Trigonal PdGeF6 from first principles

PdGeF6 was built from PdPbF6 (R-3m) by replacing Pb by Ge.

We optimised the atoms and lattice with plane-wave PBEsol in VASP, keeping the symmetry. For comparison we relaxed it with the hybrid HSE06 (VASP).

Computing times, on virtual CPUs of a shared AMD EPYC server
Method | k-points | One run
PBEsol (VASP) | 6×6×6 | not given
HSE06 (VASP) | 3×3×3 | not given
PBEsol+DMFT (w2dynamics) | 8×8×8 | 17 min on 8 CPUs
One run is the wall time to compute the 8-atom cell from scratch, at fixed geometry with those k-points, plus any analysis of its bands, orbitals and charges, which differs between methods. Semilocal runs correct the energies, forces and stresses of HSE06 (VASP) for a coarse k-mesh, and a single run's time leaves them out. DMFT's k-points and times are for primitive cells, which can have fewer atoms, and one run covers its bands and all the iterations of its loop.

The cell's proportions changed by 35% as it relaxed. A machine-learned potential finds that this structure, once disturbed, distorts and gains at least 344 meV per atom. Relaxed with PBEsol (GPAW) in place of PBEsol (VASP), this cell has proportions that differ by 3%, so its geometry is uncertain. The HSE06 k-mesh is coarse, which can put its gap about 0.05 eV off.

Property | PBEsol | HSE06
Band gap (eV) | 1.00 | 2.95
Formation energy (eV/atom) | −1.481 | −1.479
Volume per atom (Å³) | 15.64 | 16.35
Harmonic-mean electron mass (m_e) | 1.009 | 1.099
Long-wavelength refractive index | 1.77 | n/a
Highest TO phonon at Γ (cm⁻¹) | 586 | n/a

In PBEsol the gap is indirect; the valence edge is mainly F p and Pd d; the conduction edge is mainly Pd d and F p. In GPAW, PBEsol gives a volume per atom of 16.26 Å³ and a harmonic-mean electron mass of 1.123 m_e. Local-orbital vdW-DF-C09 in the program SIESTA has no result, as it relaxes the crystal to another structure. r2SCAN in the program VASP has no result, as it relaxes the crystal to another structure. Dynamical mean-field theory (PBEsol+DMFT in w2dynamics; U = 5.2 eV and J = 0.7 eV on Pd d; a static U of 12 eV on F p) describes the paramagnet at 600 K. Such results depend on U and J, and a gap is typically 0.6 eV off. The paramagnet is an insulator, whose states are 4% Pd d just below the gap and 64% just above. It has a gap of about 1.6 eV and no large unscreened d moment.

At 0 K, PBEsol finds it unstable against strain.

The crystal is trigonal, R-3m (No. 166, hexagonal axes), with a = 8.493 Å, c = 6.010 Å. Its sites are F 18h (0.2004, 0.1002, 0.295); Pd 3b (0, 0, 1/2); Ge 3a (0, 0, 0). Ge has 6 F at 2.31 Å; Pd has 6 F at 1.92 Å.